Relaxed structures: Mn2GeO4

The outermost plane of Mn on both faces of a (010) film of Mn2GeO4 was replaced by Mg, Co or Zn. The film has 21 atoms in its cell. They relaxed, at the in-plane lattice that an earlier step gave it.

A (010) film of Mn2GeO4, about 14 Å thick, spin-polarized, not the ground state, relaxed in PBEsol:
21
Lattice="2.9493 0 0 0 5.2369 0 0 0 25.7885" pbc="T T F"
O 1.475 4.207 6.598
Mn 0 2.944 6.855
O 0 1.135 7.649
Ge 1.475 5.218 8.165
O 0 4.057 8.777
O 1.475 0.793 9.889
Mn 0 2.339 9.941
O 1.475 3.4 11.187
Mn 0 4.974 11.205
O 0 1.435 12.403
Ge 1.475 2.618 12.894
O 0 3.802 13.386
Mn 0 0.263 14.584
O 1.475 1.837 14.602
Mn 0 2.898 15.848
O 1.475 4.444 15.899
O 0 1.18 17.011
Ge 1.475 0.018 17.623
O 0 4.102 18.139
Mn 0 2.293 18.933
O 1.475 1.03 19.191

A (010) film of Mn2GeO4, about 14 Å thick, spin-polarized, not the ground state, relaxed in r2SCAN:
21
Lattice="2.9493 0 0 0 5.2369 0 0 0 25.7885" pbc="T T F"
O 1.475 4.264 6.588
Mn 0 2.965 6.817
O 0 1.153 7.672
Ge 1.475 5.226 8.159
O 0 4.07 8.761
O 1.475 0.777 9.879
Mn 0 2.331 9.927
O 1.475 3.383 11.195
Mn 0 4.963 11.196
O 0 1.441 12.411
Ge 1.475 2.618 12.894
O 0 3.796 13.378
Mn 0 0.274 14.593
O 1.475 1.854 14.594
Mn 0 2.906 15.861
O 1.475 4.46 15.909
O 0 1.167 17.027
Ge 1.475 0.011 17.63
O 0 4.084 18.116
Mn 0 2.272 18.971
O 1.475 0.973 19.201

A (010) film of Mn2GeO4, about 14 Å thick, with Mg for the outermost Mn, spin-polarized, relaxed in PBEsol:
21
Lattice="2.9493 0 0 0 5.2369 0 0 0 25.593" pbc="T T F"
O 1.475 4.194 6.536
Mg 0 3.064 6.9
O 0 1.19 7.505
Ge 1.475 0.037 8.028
O 0 4.116 8.722
O 1.475 0.867 9.751
Mn 0 2.391 9.875
Mn 0 5.018 11.044
O 1.475 3.467 11.117
O 0 1.472 12.236
Ge 1.475 2.618 12.797
O 0 3.765 13.357
Mn 0 0.219 14.549
O 1.475 1.77 14.476
Mn 0 2.846 15.718
O 1.475 4.37 15.842
O 0 1.121 16.871
Ge 1.475 5.2 17.565
O 0 4.047 18.088
Mg 0 2.173 18.693
O 1.475 1.043 19.057

A (010) film of Mn2GeO4, about 14 Å thick, with Mg for the outermost Mn, spin-polarized, relaxed in r2SCAN:
21
Lattice="2.9493 0 0 0 5.2369 0 0 0 25.593" pbc="T T F"
O 1.475 4.185 6.532
Mg 0 3.059 6.879
O 0 1.181 7.493
Ge 1.475 0.028 8.014
O 0 4.111 8.694
O 1.475 0.846 9.726
Mn 0 2.379 9.867
Mn 0 5.007 11.039
O 1.475 3.45 11.126
O 0 1.476 12.245
Ge 1.475 2.618 12.797
O 0 3.761 13.348
O 1.475 1.787 14.467
Mn 0 0.23 14.555
Mn 0 2.858 15.727
O 1.475 4.391 15.867
O 0 1.126 16.899
Ge 1.475 5.209 17.579
O 0 4.056 18.1
Mg 0 2.178 18.714
O 1.475 1.052 19.061

A (010) film of Mn2GeO4, about 14 Å thick, with Co for the outermost Mn, spin-polarized, relaxed in PBEsol:
21
Lattice="2.9493 0 0 0 5.2369 0 0 0 25.593" pbc="T T F"
O 1.475 3.95 6.721
Co 0 2.843 7.132
O 0 0.994 7.433
Ge 1.475 5.203 8.084
O 0 4.153 8.849
O 1.475 0.908 9.784
Mn 0 2.379 9.84
O 1.475 3.468 11.114
Mn 0 5.005 11.052
O 0 1.461 12.254
Ge 1.475 2.618 12.797
O 0 3.776 13.339
Mn 0 0.232 14.541
O 1.475 1.769 14.479
Mn 0 2.858 15.753
O 1.475 4.329 15.809
O 0 1.084 16.745
Ge 1.475 0.034 17.509
O 0 4.242 18.16
Co 0 2.394 18.461
O 1.475 1.287 18.872

A (010) film of Mn2GeO4, about 14 Å thick, with Co for the outermost Mn, spin-polarized, relaxed in r2SCAN:
21
Lattice="2.9493 0 0 0 5.2369 0 0 0 25.593" pbc="T T F"
O 1.475 4.091 6.571
Co 0 2.906 6.855
O 0 1.081 7.495
Ge 1.475 5.194 8.062
O 0 4.071 8.692
O 1.475 0.799 9.756
Mn 0 2.34 9.829
O 1.475 3.401 11.106
Mn 0 4.972 11.09
O 0 1.448 12.295
Ge 1.475 2.618 12.797
O 0 3.789 13.298
Mn 0 0.265 14.503
O 1.475 1.836 14.487
Mn 0 2.897 15.764
O 1.475 4.438 15.837
O 0 1.166 16.901
Ge 1.475 0.043 17.531
O 0 4.156 18.098
Co 0 2.331 18.738
O 1.475 1.146 19.022

A (010) film of Mn2GeO4, about 14 Å thick, with Zn for the outermost Mn, spin-polarized, relaxed in PBEsol:
21
Lattice="2.9493 0 0 0 5.2369 0 0 0 25.593" pbc="T T F"
O 1.475 4.046 6.57
Zn 0 2.894 6.881
O 0 1.059 7.384
Ge 1.475 5.221 8.017
O 0 4.154 8.784
O 1.475 0.93 9.691
Mn 0 2.42 9.887
Mn 0 5.049 11.006
O 1.475 3.518 11.142
O 0 1.5 12.185
Ge 1.475 2.618 12.797
O 0 3.737 13.409
O 1.475 1.719 14.451
Mn 0 0.188 14.587
Mn 0 2.817 15.706
O 1.475 4.307 15.902
O 0 1.083 16.809
Ge 1.475 0.016 17.576
O 0 4.178 18.209
Zn 0 2.343 18.712
O 1.475 1.191 19.023

A (010) film of Mn2GeO4, about 14 Å thick, with Zn for the outermost Mn, spin-polarized, relaxed in r2SCAN:
21
Lattice="2.9493 0 0 0 5.2369 0 0 0 25.593" pbc="T T F"
O 1.475 4.058 6.557
Zn 0 2.897 6.845
O 0 1.064 7.395
Ge 1.475 5.213 8.009
O 0 4.141 8.747
O 1.475 0.895 9.676
Mn 0 2.402 9.877
Mn 0 5.033 11.009
O 1.475 3.49 11.146
O 0 1.498 12.204
Ge 1.475 2.618 12.797
O 0 3.739 13.389
O 1.475 1.747 14.447
Mn 0 0.204 14.584
Mn 0 2.835 15.716
O 1.475 4.342 15.917
O 0 1.096 16.846
Ge 1.475 0.024 17.584
O 0 4.173 18.198
Zn 0 2.34 18.748
O 1.475 1.178 19.037
